Relaxed structures: La3Ni4Ga2

Films of La3Ni4Ga2 with (010) faces were cut to different thicknesses. Each has the bulk's composition, and bare surfaces. The in-plane lattice was held at the bulk's, and all atoms relaxed.

The (010) surface of La3Ni4Ga2 (C2/m), 4.2 Å film, relaxed in r2SCAN:
18
Lattice="8.1929 -0.0117 0 -1.5042 10.1716 0 0 0 15.0924" pbc="T T F"
Ga 6.658 1.549 6.121
La 3.054 1.742 6.05
La 3.635 8.418 6.05
Ga 0.03 8.611 6.121
La -0.752 5.086 6.754
Ni 0.645 2.428 6.852
Ni 6.044 7.732 6.852
Ni 2.447 4.272 7.437
Ni 4.242 5.888 7.437
Ni 4.994 0.802 7.655
Ni 1.694 9.358 7.655
Ni 6.796 2.647 8.24
Ni -0.107 7.513 8.24
La 0 0 8.338
La 4.387 3.332 9.042
Ga 0.782 3.525 8.971
Ga 5.906 6.635 8.971
La 2.302 6.828 9.042

The (010) surface of La3Ni4Ga2 (C2/m), 4.2 Å film, relaxed in PBEsol:
18
Lattice="8.1308 -0.0007 0 -1.4795 10.0011 0 0 0 15.0924" pbc="T T F"
Ga 6.627 1.451 6.128
La 3.058 1.671 6.084
La 3.593 8.329 6.084
Ga 0.025 8.549 6.128
La -0.74 5.001 6.707
Ni 0.656 2.355 6.878
Ni 5.995 7.646 6.878
Ni 2.417 4.205 7.356
Ni 4.234 5.795 7.356
Ni 4.974 0.794 7.737
Ni 1.678 9.206 7.737
Ni 6.735 2.645 8.214
Ni -0.084 7.355 8.214
La 0 0 8.386
La 4.333 3.328 9.009
Ga 0.764 3.549 8.964
Ga 5.887 6.452 8.964
La 2.318 6.672 9.009

The (010) surface of La3Ni4Ga2 (C2/m), 6.3 Å film, relaxed in r2SCAN:
27
Lattice="8.1929 -0.0117 0 -1.5042 10.1716 0 0 0 17.1847" pbc="T T F"
La -0.752 5.086 5.871
La 2.919 1.517 6.378
La 3.77 8.643 6.378
Ga 6.22 1.73 6.542
Ga 0.468 8.43 6.542
Ni 0.205 2.985 6.589
Ni 6.484 7.175 6.589
Ni 2.416 4.268 6.696
Ni 4.273 5.892 6.696
La 0 0 8.592
Ni 5.05 0.757 8.592
Ni 7.132 2.53 8.592
Ga 1.46 3.062 8.592
La 4.775 3.948 8.592
La 1.914 6.212 8.592
Ga 5.228 7.098 8.592
Ni -0.444 7.63 8.592
Ni 1.639 9.403 8.592
Ni 2.416 4.268 10.489
Ni 4.273 5.892 10.489
Ga 6.22 1.73 10.643
Ni 0.205 2.985 10.595
Ni 6.484 7.175 10.595
Ga 0.468 8.43 10.643
La 2.919 1.517 10.807
La 3.77 8.643 10.807
La -0.752 5.086 11.314

The (010) surface of La3Ni4Ga2 (C2/m), 6.3 Å film, relaxed in PBEsol:
27
Lattice="8.1308 -0.0007 0 -1.4795 10.0011 0 0 0 17.1847" pbc="T T F"
La -0.74 5.001 6.321
La 2.858 1.416 6.376
La 3.793 8.584 6.376
Ga 6.171 1.716 6.603
Ni 0.313 2.618 6.594
Ni 6.338 7.383 6.594
Ga 0.48 8.284 6.603
Ni 2.389 4.211 6.675
Ni 4.263 5.79 6.675
La 0 0 8.592
Ni 5.016 0.722 8.592
Ni 7.041 2.773 8.592
Ga 1.379 3.143 8.592
La 4.539 3.748 8.592
La 2.112 6.252 8.592
Ga 5.273 6.857 8.592
Ni -0.39 7.228 8.592
Ni 1.636 9.278 8.592
Ni 2.389 4.211 10.51
Ni 4.263 5.79 10.51
Ga 6.171 1.716 10.581
Ni 0.313 2.618 10.591
Ni 6.338 7.383 10.591
Ga 0.48 8.284 10.581
La 2.858 1.416 10.809
La 3.793 8.584 10.809
La -0.74 5.001 10.864

The (010) surface of La3Ni4Ga2 (C2/m), 8.4 Å film, relaxed in r2SCAN:
36
Lattice="8.1929 -0.0117 0 -1.5042 10.1716 0 0 0 19.2771" pbc="T T F"
La 2.913 1.517 6.283
La 3.776 8.643 6.283
La -0.752 5.086 6.405
Ga 6.273 1.784 6.46
Ga 0.416 8.376 6.46
Ni 0.366 2.662 6.636
Ni 6.322 7.498 6.636
Ni 2.402 4.3 6.776
Ni 4.287 5.86 6.776
La 0 0 8.383
Ni 5.068 0.779 8.35
Ni 1.621 9.38 8.35
Ni 7.085 2.661 8.592
Ni -0.397 7.499 8.592
Ga 1.257 3.349 8.711
La 4.547 3.791 8.661
La 2.142 6.369 8.661
Ga 5.432 6.811 8.711
La 2.894 1.283 10.616
Ga 6.184 1.725 10.567
Ga 0.505 8.435 10.567
La 3.794 8.877 10.616
Ni 0.355 2.413 10.685
Ni 6.333 7.747 10.685
Ni 2.373 4.295 10.927
La -0.752 5.086 10.894
Ni 4.316 5.865 10.927
Ni 5.039 0.775 12.501
Ni 1.65 9.385 12.501
Ni 7.074 2.413 12.641
Ni -0.386 7.747 12.641
Ga 1.168 3.29 12.817
Ga 5.521 6.87 12.817
La 0 0 12.872
La 4.528 3.557 12.994
La 2.161 6.603 12.994

The (010) surface of La3Ni4Ga2 (C2/m), 8.4 Å film, relaxed in PBEsol:
36
Lattice="8.1308 -0.0007 0 -1.4795 10.0011 0 0 0 19.2771" pbc="T T F"
La 2.913 1.465 6.346
La 3.738 8.535 6.346
Ga 6.22 1.758 6.47
La -0.74 5.001 6.511
Ga 0.431 8.242 6.47
Ni 0.393 2.555 6.652
Ni 6.259 7.445 6.652
Ni 2.386 4.231 6.783
Ni 4.265 5.77 6.783
La 0 0 8.409
Ni 5.031 0.785 8.388
Ni 1.62 9.216 8.388
Ni 7.031 2.654 8.594
Ni -0.38 7.346 8.594
Ga 1.256 3.303 8.717
La 4.5 3.724 8.67
La 2.152 6.276 8.67
Ga 5.395 6.697 8.717
La 2.891 1.276 10.607
Ga 6.135 1.697 10.56
Ga 0.516 8.304 10.56
La 3.76 8.725 10.607
Ni 0.36 2.346 10.683
Ni 6.292 7.655 10.683
Ni 2.36 4.215 10.89
La -0.74 5.001 10.868
Ni 4.292 5.785 10.89
Ni 5.005 0.769 12.495
Ni 1.647 9.231 12.495
Ni 6.998 2.445 12.625
Ni -0.347 7.556 12.625
La 0 0 12.767
Ga 1.171 3.241 12.807
Ga 5.48 6.759 12.807
La 4.478 3.535 12.931
La 2.174 6.466 12.931
